Crystal record: PbMg3Zn2Se6 (Cm)

PbMg3Zn2Se6 was built from PbCd3Zn2Se6 (Cm; itself made from CdSe by substitution) by replacing Cd by Mg.

How was it computed?
Structure relaxed by r2SCAN in our DFT code. Also run on that structure: G0W0@r2SCAN (VASP).

Computing times, on virtual CPUs of a shared AMD EPYC server
Method | k-points | One run
r2SCAN (our DFT code) | 6×6×3 | 3.1 min on 1 CPU
HSE06 (our DFT code) | 4×4×2 | 2.2 min on 2 CPUs
G0W0@r2SCAN (VASP) | 3×3×1 | not given
evGW0@r2SCAN (VASP) | 2×2×1 | not given
One run is the wall time to compute the 12-atom cell from scratch, at fixed geometry with those k-points, plus any analysis of its bands, orbitals and charges, which differs between methods. Semilocal runs correct the energies, forces and stresses of HSE06 (our DFT code) for a coarse k-mesh, and a single run's time leaves them out.

A machine-learned potential finds that this structure, once disturbed, distorts and gains at least 7 meV per atom. The G0W0@r2SCAN k-mesh misses a band edge, which was reached by a step of 0.31 eV along the r2SCAN bands. Spin-orbit coupling is left out of the properties listed below, though the crystal holds Pb.

Where are the atoms?
The crystal is monoclinic, Cm (No. 8), with a = 14.760 Å, b = 4.167 Å, c = 10.832 Å, β = 116.3°. Its sites are Zn 2a (0.3745, 0, 0.2725), 2a (0.8248, 0, 0.5593); Se 2a (0.5761, 0, 0.0923), 2a (0.2740, 0, 0.0238), 2a (0.9989, 0, 0.7522), 2a (0.7062, 0, 0.6776), 2a (0.2859, 0, 0.4232), 2a (0.9763, 0, 0.3404); Mg 2a (0.6556, 0, 0.9187), 2a (0.1008, 0, 0.2352), 2a (0.0902, 0, 0.5969); Pb 2a (0.3850, 0, 0.8596).

What does the calculation predict?
Property | r2SCAN | G0W0@r2SCAN
Band gap (eV) | 2.12 | 2.64
Formation energy (eV/atom) | −1.050 | n/a
Volume per atom (Å³) | 24.89 | n/a

In r2SCAN the gap is indirect; the valence edge is mainly Se p; the conduction edge is mainly Pb p and Se p. The self-consistent evGW0@r2SCAN in the program VASP gives a band gap of 2.51 eV. The hybrid HISS in our DFT code has no result, as it relaxes the crystal to another structure. The machine-learned potential PET-OMat-S has no result, as it relaxes the crystal to another structure.

What is known of its stability?
At 0 K, r2SCAN finds a vibration that is very soft or unstable, though PBEsol in our DFT code finds no imaginary vibration at the zone centre.